Relaxed structures: ThOs2

One point defect at a time was put into ThOs2: Os vacancy; Th vacancy. The perfect cell has 24 atoms. Its lattice was held, and the atoms relaxed.

ThOs2 (Fd-3m), relaxed in r2SCAN (our DFT code):
{"group": "Fd-3m", "origin": 2, "cell": {"a": 7.694}, "sites": [["Os", "16c", 0, 0, 0], ["Th", "8b", 0.125, 0.125, 0.625]]}

ThOs2 (Fd-3m), relaxed in mBEEF (VASP):
{"group": "Fd-3m", "origin": 2, "cell": {"a": 7.576}, "sites": [["Os", "16c", 0, 0, 0], ["Th", "8b", 0.125, 0.125, 0.625]]}

A neutral Os vacancy in ThOs2 (Fd-3m), 24-atom cell, relaxed in r2SCAN (our DFT code):
{"group": "R-3m", "cell": {"a": 10.881, "c": 13.326}, "sites": [["Os", "9d", 0, 0.5, 0.5], ["Os", "18f", 0, 0.251, 0], ["Os", "18h", 0.0813, 0.1625, 0.669], ["Th", "6c", 0, 0, 0.123], ["Th", "18h", 0.0065, 0.5032, 0.1239]]}

A neutral Os vacancy in ThOs2 (Fd-3m), 24-atom cell, relaxed in PBEsol (our DFT code):
{"group": "R-3m", "cell": {"a": 10.801, "c": 13.228}, "sites": [["Os", "9d", 0, 0.5, 0.5], ["Os", "18f", 0, 0.2506, 0], ["Os", "18h", 0.0814, 0.1628, 0.6687], ["Th", "6c", 0, 0, 0.1235], ["Th", "18h", 0.0063, 0.5031, 0.124]]}

A neutral Os vacancy in ThOs2 (Fd-3m), 24-atom cell, relaxed in mBEEF (VASP):
{"group": "R-3m", "cell": {"a": 10.714, "c": 13.122}, "sites": [["Os", "9d", 0, 0.5, 0.5], ["Os", "18f", 0, 0.2513, 0], ["Os", "18h", 0.0813, 0.1626, 0.6696], ["Th", "6c", 0, 0, 0.1228], ["Th", "18h", 0.0073, 0.5036, 0.1239]]}

A neutral Th vacancy in ThOs2 (Fd-3m), 24-atom cell, relaxed in r2SCAN (our DFT code):
{"group": "P-43m", "cell": {"a": 7.694}, "sites": [["Os", "4e", 0.3779, 0.3779, 0.3779], ["Os", "12i", 0.1256, 0.1256, 0.3732], ["Th", "3c", 0, 0.5, 0.5], ["Th", "4e", 0.229, 0.229, 0.771]]}

A neutral Th vacancy in ThOs2 (Fd-3m), 24-atom cell, relaxed in PBEsol (our DFT code):
{"group": "P-43m", "cell": {"a": 7.637}, "sites": [["Os", "4e", 0.3774, 0.3774, 0.3774], ["Os", "12i", 0.1251, 0.1251, 0.3727], ["Th", "3c", 0, 0.5, 0.5], ["Th", "4e", 0.2319, 0.2319, 0.7681]]}

A neutral Th vacancy in ThOs2 (Fd-3m), 24-atom cell, relaxed in mBEEF (VASP):
{"group": "P-43m", "cell": {"a": 7.576}, "sites": [["Os", "4e", 0.3777, 0.3777, 0.3777], ["Os", "12i", 0.1255, 0.1255, 0.3732], ["Th", "3c", 0, 0.5, 0.5], ["Th", "4e", 0.2295, 0.2295, 0.7705]]}
